Crystal record: AcRuCoO6 (P312)

The starting structure is a calculated one from the Alexandria database (agm005076414).

The geometry is from r2SCAN (VASP, 520 eV cutoff) under symmetry constraints. Values from PBEsol (VASP) and the machine-learned potential PET-OMat-S follow a separate relaxation.

Computing times, on virtual CPUs of a shared Intel Xeon server
Method | k-points | One run
r2SCAN (VASP) | 7×7×6 | 3.9 min on 16 CPUs
PBEsol (VASP) | 7×7×6 | 2.6 min on 4 CPUs
PET-OMat-S | n/a | under 1 s on 1 CPU
One run is the wall time to compute the 9-atom cell from scratch, at fixed geometry with those k-points, plus any analysis of its bands, orbitals and charges, which differs between methods.

r2SCAN tends to overstate a metal's moments. r2SCAN often misses the gap of magnetic compounds like this one. The density of states is a broadened average over interpolated bands, and can be 20% or more from the value at the Fermi level itself. The spins were started parallel, and another order may lie lower.

The crystal is trigonal (P312). Its primitive cell in extended XYZ format, in Å:
9
Lattice="2.5322 0 4.3858 -5.0643 0 0 0 -5.3074 0" pbc="T T T"
O 0.591 -4.244 1.428
O 1 -4.244 4.184
O -1.591 -4.244 3.16
O -1 -1.063 4.184
O 1.591 -1.063 3.16
O -0.591 -1.063 1.428
Co 0 0 0
Ru 0 0 2.924
Ac -2.532 -2.654 1.462

At 0 K, PET-OMat-S finds it unstable, with imaginary vibration in a supercell of 72 atoms (down to 31i cm⁻¹).

Formation energy (eV/atom): r2SCAN gives −1.934, PBEsol gives −1.779
Spin moment per atom (μB): r2SCAN gives 0.22, PBEsol gives 0.21
Volume per atom (Å³): r2SCAN gives 13.10, PBEsol gives 12.85, PET-OMat-S gives 13.39
Bulk modulus (GPa): PET-OMat-S gives 127
Density of states at E_F (states/eV per atom): r2SCAN gives 0.39, PBEsol gives 0.50

It has no band gap in r2SCAN, and the states at the Fermi level are mainly Co d, O p and Ru d. The hybrid HSE06 in the program VASP has no result, as it failed a test of convergence.